Relaxed structures: NaNCO

The amount of Mg in NaNCO was varied, by putting it in place of one Na atom in cells of 32 and 16 atoms. In each cell the atoms and the lattice relaxed.

NaNCO (R3m), relaxed in PW91 (SIESTA):
{"group": "R3m", "cell": {"a": 3.681, "c": 15.112}, "sites": [["C", "3a", 0, 0, 0.0009], ["N", "3a", 0, 0, 0.9205], ["Na", "3a", 0, 0, 0.5055], ["O", "3a", 0, 0, 0.0831]]}

Mg substituting for Na in NaNCO (R3m), 12.5% Mg, relaxed in r2SCAN (VASP):
{"group": "R3m", "cell": {"a": 7.214, "c": 29.325}, "sites": [["C", "3a", 0, 0, 0.5001], ["C", "3a", 0, 0, 0.9991], ["C", "9b", 0.0266, 0.5133, 0.9975], ["C", "9b", 0.1759, 0.3519, 0.8349], ["Mg", "3a", 0, 0, 0.2474], ["N", "3a", 0, 0, 0.0396], ["N", "3a", 0, 0, 0.5407], ["N", "9b", 0.1667, 0.3335, 0.3707], ["N", "9b", 0.1867, 0.3734, 0.8753], ["Na", "3a", 0, 0, 0.7471], ["Na", "9b", 0.1671, 0.3342, 0.0811], ["Na", "9b", 0.1672, 0.3344, 0.5813], ["O", "3a", 0, 0, 0.4583], ["O", "3a", 0, 0, 0.9572], ["O", "9b", 0.0051, 0.5025, 0.4604], ["O", "9b", 0.0501, 0.5251, 0.9556]]}

Mg substituting for Na in NaNCO (R3m), 12.5% Mg, relaxed in PBE (VASP):
{"group": "R3m", "cell": {"a": 7.43, "c": 29.633}, "sites": [["C", "3a", 0, 0, 0.501], ["C", "3a", 0, 0, 0.9995], ["C", "9b", 0.0195, 0.5098, 0.998], ["C", "9b", 0.1808, 0.3616, 0.8358], ["Mg", "3a", 0, 0, 0.2528], ["N", "3a", 0, 0, 0.4606], ["N", "3a", 0, 0, 0.9591], ["N", "9b", 0.0447, 0.5224, 0.9578], ["N", "9b", 0.1671, 0.3341, 0.7961], ["Na", "3a", 0, 0, 0.7543], ["Na", "9b", 0.0008, 0.5004, 0.2528], ["Na", "9b", 0.0008, 0.5004, 0.753], ["O", "3a", 0, 0, 0.041], ["O", "3a", 0, 0, 0.5427], ["O", "9b", 0.1695, 0.3391, 0.3722], ["O", "9b", 0.1931, 0.3861, 0.8774]]}

Mg substituting for Na in NaNCO (R3m), 12.5% Mg, relaxed in PW91 (SIESTA):
{"group": "R3m", "cell": {"a": 7.3, "c": 29.688}, "sites": [["C", "3a", 0, 0, 0.502], ["C", "3a", 0, 0, 0.9997], ["C", "9b", 0.0568, 0.5284, 0.9991], ["C", "9b", 0.1789, 0.3578, 0.8352], ["Mg", "3a", 0, 0, 0.2548], ["N", "3a", 0, 0, 0.4612], ["N", "3a", 0, 0, 0.9587], ["N", "9b", 0.0012, 0.5006, 0.4614], ["N", "9b", 0.0395, 0.5197, 0.9576], ["Na", "3a", 0, 0, 0.7483], ["Na", "9b", 0.0077, 0.5038, 0.2559], ["Na", "9b", 0.1691, 0.3382, 0.084], ["O", "3a", 0, 0, 0.0414], ["O", "3a", 0, 0, 0.5439], ["O", "9b", 0.0059, 0.5029, 0.0398], ["O", "9b", 0.1898, 0.3795, 0.877]]}

Mg substituting for Na in NaNCO (R3m), 25% Mg, relaxed in r2SCAN (VASP):
{"group": "R3m", "cell": {"a": 7.038, "c": 14.342}, "sites": [["C", "3a", 0, 0, 0.0011], ["C", "9b", 0.1812, 0.3624, 0.3363], ["Mg", "3a", 0, 0, 0.5039], ["N", "3a", 0, 0, 0.9185], ["N", "9b", 0.1849, 0.3697, 0.2525], ["Na", "9b", 0.0004, 0.5002, 0.5036], ["O", "3a", 0, 0, 0.0863], ["O", "9b", 0.0406, 0.5203, 0.0843]]}

Mg substituting for Na in NaNCO (R3m), 25% Mg, relaxed in PBE (VASP):
{"group": "R3m", "cell": {"a": 7.277, "c": 14.413}, "sites": [["C", "3a", 0, 0, 0.0007], ["C", "9b", 0.1795, 0.359, 0.3359], ["Mg", "3a", 0, 0, 0.5055], ["N", "3a", 0, 0, 0.9179], ["N", "9b", 0.1876, 0.3753, 0.2524], ["Na", "9b", 0.1671, 0.3342, 0.8382], ["O", "3a", 0, 0, 0.0861], ["O", "9b", 0.0441, 0.522, 0.0834]]}

Mg substituting for Na in NaNCO (R3m), 25% Mg, relaxed in PW91 (SIESTA):
{"group": "R3m", "cell": {"a": 7.198, "c": 14.485}, "sites": [["C", "3a", 0, 0, 0.0021], ["C", "9b", 0.1835, 0.367, 0.3359], ["Mg", "3a", 0, 0, 0.5041], ["N", "3a", 0, 0, 0.9184], ["N", "9b", 0.1856, 0.3712, 0.2509], ["Na", "9b", 0.1668, 0.3336, 0.8383], ["O", "3a", 0, 0, 0.0878], ["O", "9b", 0.0362, 0.5181, 0.0841]]}
